Computed properties of Cs2Ca2PAs (I-4m2)

This crystal was built from Cs2Sr2PAs (P4mm) by replacing Sr by Ca, then rearranging the P and As atoms into a pattern of space group I-4m2.

HSE06: hybrid DFT (VASP), gave the structure
r2SCAN: meta-GGA DFT (VASP), relaxed for itself
MACE-MPA-0: machine-learned potential, relaxed for itself
mBJ: DFT with a model potential (VASP), at the HSE06 geometry

Computing times, on virtual CPUs of a shared Intel Xeon server
Method | k-points | One run
HSE06 (VASP) | 2×2×2 | 18 min on 16 CPUs
r2SCAN (VASP) | 3×3×3 | 5.9 min on 8 CPUs
mBJ (VASP) | 3×3×3 | 9.1 min on 4 CPUs
DD-RSH-CAM (VASP) | 2×2×2 | 9.9 min on 16 CPUs
MACE-MPA-0 | n/a | under 1 s on 1 CPU
One run is the wall time to compute the 24-atom cell from scratch, at fixed geometry with those k-points, plus any analysis of its bands, orbitals and charges, which differs between methods. One run of DD-RSH-CAM (VASP) leaves out the run for its permittivity. Semilocal runs correct the energies, forces and stresses of HSE06 (VASP) for a coarse k-mesh, and a single run's time leaves them out.

The formation energy's elemental references include orthorhombic P. The HSE06 k-mesh is coarse, which can put its gap about 0.05 eV off.

The crystal is tetragonal, I-4m2 (No. 119), with a = 10.289 Å, c = 16.422 Å. Its sites are P 8i (0.2496, 0, 0.0846); As 8i (0, 0.2503, 0.4100); Ca 8g (0.2475, 0.2475, 0), 2a (0, 0, 0), 4f (1/2, 0, 0.0024), 2b (0, 0, 1/2); Cs 8i (0.2496, 0, 0.3121), 8i (0, 0.2501, 0.1843).

Property | Method and value
Band gap (eV) | HSE06 gives 2.32, r2SCAN gives 1.95, mBJ gives 2.51
Formation energy (eV/atom) | HSE06 gives −0.912, r2SCAN gives −1.021, MACE-MPA-0 gives −0.834
Volume per atom (Å³) | HSE06 gives 36.22, r2SCAN gives 36.13, MACE-MPA-0 gives 35.35
Bulk modulus (GPa) | MACE-MPA-0 gives 21
Harmonic-mean electron mass (m_e) | r2SCAN gives 0.550

In HSE06 the gap is direct in this ordered cell; the valence edge is mainly As p and P p. BEEF-vdW in the program VASP disagrees on the harmonic-mean electron mass, giving 0.349 m_e.

At 0 K, MACE-MPA-0 finds no imaginary vibration at the zone centre.